Relaxed structures: AlSiP3

Films of AlSiP3 with (001) faces were cut to different thicknesses. Each has the bulk's composition, and bare surfaces. The in-plane lattice was held at the bulk's, and all atoms relaxed.

AlSiP3 (Pnma), relaxed in SOGGA (VASP):
{"group": "Pnma", "cell": {"a": 5.835, "b": 9.79, "c": 6.04}, "sites": [["Al", "4a", 0, 0, 0], ["P", "4c", 0.1098, 0.75, 0.0826], ["P", "8d", 0.111, 0.5578, 0.6101], ["Si", "4c", 0.0005, 0.25, 0.5616]]}

The (001) surface of AlSiP3 (Pnma), 6.1 Å film, relaxed in HSE06 (our DFT code):
20
Lattice="5.8649 0 0 0 9.8553 0 0 0 17.3615" pbc="T T F"
P 5.147 0.671 6.252
P 5.147 4.257 6.252
P 3.586 7.391 7.279
Al 3.14 0.108 7.506
Si 5.717 2.464 7.474
Al 3.14 4.82 7.506
P 0.694 5.348 7.514
P 0.694 9.434 7.514
P 2.176 2.464 7.69
Si 5.747 7.391 7.967
Si 2.815 7.391 9.394
P 5.108 2.464 9.671
P 3.626 5.348 9.848
P 3.626 9.434 9.848
Al 0.208 0.108 9.855
Si 2.785 2.464 9.887
Al 0.208 4.82 9.855
P 0.654 7.391 10.083
P 2.215 0.671 11.11
P 2.215 4.257 11.11

The (001) surface of AlSiP3 (Pnma), 6.1 Å film, relaxed in PBEsol (VASP):
20
Lattice="5.856 0 0 0 9.8357 0 0 0 17.3615" pbc="T T F"
P 5.144 0.669 6.235
P 5.144 4.249 6.235
P 3.565 7.377 7.263
Al 3.145 0.112 7.506
Si 5.703 2.459 7.477
Al 3.145 4.805 7.506
P 0.696 5.332 7.513
P 0.696 9.422 7.513
P 2.174 2.459 7.679
Si 5.724 7.377 7.974
Si 2.796 7.377 9.388
P 5.102 2.459 9.683
P 3.624 5.332 9.848
P 3.624 9.422 9.848
Al 0.217 0.112 9.855
Si 2.775 2.459 9.884
Al 0.217 4.805 9.855
P 0.637 7.377 10.098
P 2.216 0.669 11.127
P 2.216 4.249 11.127

The (001) surface of AlSiP3 (Pnma), 6.1 Å film, relaxed in SOGGA (VASP):
20
Lattice="5.8347 0 0 0 9.7897 0 0 0 17.3615" pbc="T T F"
P 5.127 0.665 6.232
P 5.127 4.23 6.232
P 3.546 7.342 7.257
Al 3.141 0.115 7.514
Si 5.677 2.447 7.482
Al 3.141 4.78 7.514
P 0.696 5.305 7.514
P 0.696 9.38 7.514
P 2.163 2.447 7.68
Si 5.696 7.342 7.985
Si 2.778 7.342 9.377
P 5.08 2.447 9.681
Al 0.223 0.115 9.847
Al 0.223 4.78 9.847
P 3.613 5.305 9.847
P 3.613 9.38 9.847
Si 2.759 2.447 9.88
P 0.629 7.342 10.104
P 2.21 0.665 11.129
P 2.21 4.23 11.129

The (001) surface of AlSiP3 (Pnma), 9.1 Å film, relaxed in HSE06 (our DFT code):
30
Lattice="5.8649 0 0 0 9.8553 0 0 0 20.3961" pbc="T T F"
P 5.186 0.633 6.36
P 5.186 4.295 6.36
P 3.625 7.391 6.379
Si 5.571 7.391 7.197
Al 3.094 5.13 7.308
Al 3.094 9.653 7.308
P 2.207 2.464 7.528
Si 5.765 2.464 7.513
P 0.641 5.445 7.689
P 0.641 9.338 7.689
P 3.597 5.557 9.628
P 3.597 9.226 9.628
Si 2.927 2.464 9.652
P 5.185 2.464 9.678
Al 0 0 10.198
Al 0 4.928 10.198
P 0.68 7.391 10.719
Si 2.937 7.391 10.744
P 2.268 0.629 10.768
P 2.268 4.298 10.768
P 5.224 0.517 12.707
P 5.224 4.411 12.707
Si 0.1 7.391 12.883
P 3.658 7.391 12.868
Al 2.77 0.202 13.088
Al 2.77 4.726 13.088
Si 0.294 2.464 13.199
P 2.24 2.464 14.017
P 0.679 5.56 14.036
P 0.679 9.223 14.036

The (001) surface of AlSiP3 (Pnma), 9.1 Å film, relaxed in PBEsol (VASP):
30
Lattice="5.856 0 0 0 9.8357 0 0 0 20.3961" pbc="T T F"
P 5.189 0.626 6.361
P 5.189 4.291 6.361
P 3.6 7.377 6.39
Si 5.547 7.377 7.246
Al 3.086 5.098 7.311
Al 3.086 9.655 7.311
P 2.214 2.459 7.526
Si 5.756 2.459 7.529
P 0.64 5.421 7.722
P 0.64 9.332 7.722
P 3.592 5.544 9.617
P 3.592 9.209 9.617
Si 2.935 2.459 9.662
P 5.197 2.459 9.708
Al 0 0 10.198
Al 0 4.918 10.198
P 0.659 7.377 10.688
Si 2.921 7.377 10.734
P 2.264 0.627 10.779
P 2.264 4.291 10.779
P 5.216 0.504 12.674
P 5.216 4.414 12.674
Si 0.1 7.377 12.867
P 3.642 7.377 12.87
Al 2.77 0.181 13.086
Al 2.77 4.737 13.086
Si 0.309 2.459 13.151
P 2.256 2.459 14.006
P 0.667 5.544 14.035
P 0.667 9.209 14.035

The (001) surface of AlSiP3 (Pnma), 9.1 Å film, relaxed in SOGGA (VASP):
30
Lattice="5.8347 0 0 0 9.7897 0 0 0 20.3961" pbc="T T F"
P 5.177 0.62 6.371
P 5.177 4.274 6.371
P 3.583 7.342 6.414
Al 3.074 5.059 7.32
Si 5.515 7.342 7.299
Al 3.074 9.626 7.32
P 2.209 2.447 7.539
Si 5.734 2.447 7.545
P 0.64 5.386 7.747
P 0.64 9.299 7.747
P 3.58 5.516 9.612
P 3.58 9.169 9.612
Si 2.929 2.447 9.674
P 5.187 2.447 9.724
Al 0 0 10.198
Al 0 4.895 10.198
P 0.648 7.342 10.672
Si 2.905 7.342 10.723
P 2.255 0.621 10.784
P 2.255 4.274 10.784
P 5.195 0.491 12.649
P 5.195 4.404 12.649
Si 0.101 7.342 12.851
P 3.626 7.342 12.857
Al 2.761 0.164 13.076
Si 0.32 2.447 13.097
Al 2.761 4.731 13.076
P 2.252 2.447 13.982
P 0.658 5.515 14.025
P 0.658 9.169 14.025

The (001) surface of AlSiP3 (Pnma), 12.1 Å film, relaxed in HSE06 (our DFT code):
40
Lattice="5.8649 0 0 0 9.8553 0 0 0 23.4307" pbc="T T F"
P 5.196 0.625 6.326
P 5.196 4.303 6.326
P 3.625 7.391 6.433
Si 5.578 7.391 7.218
Al 3.102 5.088 7.311
Al 3.102 9.695 7.311
Si 5.766 2.464 7.469
P 2.21 2.464 7.563
P 0.655 5.433 7.672
P 0.655 9.35 7.672
P 5.18 2.464 9.627
P 3.606 5.513 9.625
P 3.606 9.27 9.625
Si 2.91 2.464 9.706
Al 0.04 0.067 10.141
Al 0.04 4.861 10.141
Si 2.924 7.391 10.633
P 0.661 7.391 10.669
P 2.298 0.622 10.854
P 2.298 4.305 10.854
P 5.23 0.622 12.577
P 5.23 4.305 12.577
P 3.594 7.391 12.761
Si 5.856 7.391 12.797
Al 2.973 0.067 13.289
Al 2.973 4.861 13.289
Si 5.842 2.464 13.725
P 2.248 2.464 13.804
P 0.674 5.513 13.806
P 0.674 9.27 13.806
P 3.587 5.433 15.759
P 3.587 9.35 15.759
P 5.143 2.464 15.868
Si 2.834 2.464 15.962
Al 0.169 5.088 16.12
Al 0.169 9.695 16.12
Si 2.645 7.391 16.213
P 0.692 7.391 16.998
P 2.264 0.625 17.105
P 2.264 4.303 17.105

The (001) surface of AlSiP3 (Pnma), 12.1 Å film, relaxed in PBEsol (VASP):
40
Lattice="5.856 0 0 0 9.8357 0 0 0 23.4307" pbc="T T F"
P 5.198 0.616 6.332
P 5.198 4.302 6.332
P 3.598 7.377 6.464
Al 3.097 5.057 7.327
Si 5.557 7.377 7.278
Al 3.097 9.697 7.327
Si 5.755 2.459 7.488
P 2.215 2.459 7.57
P 0.657 5.41 7.708
P 0.657 9.344 7.708
P 3.603 5.498 9.631
P 3.603 9.255 9.631
Si 2.913 2.459 9.725
P 5.187 2.459 9.659
Al 0.046 0.064 10.147
Al 0.046 4.854 10.147
P 0.637 7.377 10.648
Si 2.906 7.377 10.639
P 2.295 0.62 10.88
P 2.295 4.298 10.88
P 5.223 0.62 12.551
P 5.223 4.298 12.551
P 3.565 7.377 12.782
Si 5.834 7.377 12.792
Al 2.974 0.064 13.284
Al 2.974 4.854 13.284
Si 5.841 2.459 13.706
P 2.259 2.459 13.772
P 0.675 5.498 13.8
P 0.675 9.255 13.8
P 3.585 5.41 15.723
P 3.585 9.344 15.723
Si 2.827 2.459 15.943
P 5.143 2.459 15.861
Al 0.169 5.057 16.104
Al 0.169 9.697 16.104
Si 2.629 7.377 16.153
P 0.67 7.377 16.966
P 2.27 0.616 17.099
P 2.27 4.302 17.099

The (001) surface of AlSiP3 (Pnma), 12.1 Å film, relaxed in SOGGA (VASP):
40
Lattice="5.8347 0 0 0 9.7897 0 0 0 23.4307" pbc="T T F"
P 5.185 0.608 6.347
P 5.185 4.287 6.347
P 3.581 7.342 6.508
Al 3.088 5.017 7.35
Si 5.528 7.342 7.343
Al 3.088 9.667 7.35
Si 5.73 2.447 7.506
P 2.207 2.447 7.59
P 0.658 5.374 7.737
P 0.658 9.311 7.737
P 3.591 5.468 9.642
P 3.591 9.216 9.642
Si 2.903 2.447 9.742
P 5.172 2.447 9.676
Al 0.05 0.064 10.15
Al 0.05 4.831 10.15
P 0.624 7.342 10.643
Si 2.889 7.342 10.644
P 2.286 0.616 10.899
P 2.286 4.279 10.899
P 5.203 0.616 12.532
P 5.203 4.279 12.532
P 3.541 7.342 12.788
Si 5.806 7.342 12.787
Al 2.967 0.064 13.281
Al 2.967 4.831 13.281
Si 5.82 2.447 13.688
P 2.255 2.447 13.755
P 0.673 5.468 13.788
P 0.673 9.216 13.788
P 3.576 5.374 15.694
P 3.576 9.311 15.694
P 5.125 2.447 15.84
Si 2.812 2.447 15.925
Al 0.17 5.017 16.081
Si 2.611 7.342 16.087
Al 0.17 9.667 16.081
P 0.663 7.342 16.923
P 2.267 0.608 17.084
P 2.267 4.287 17.084
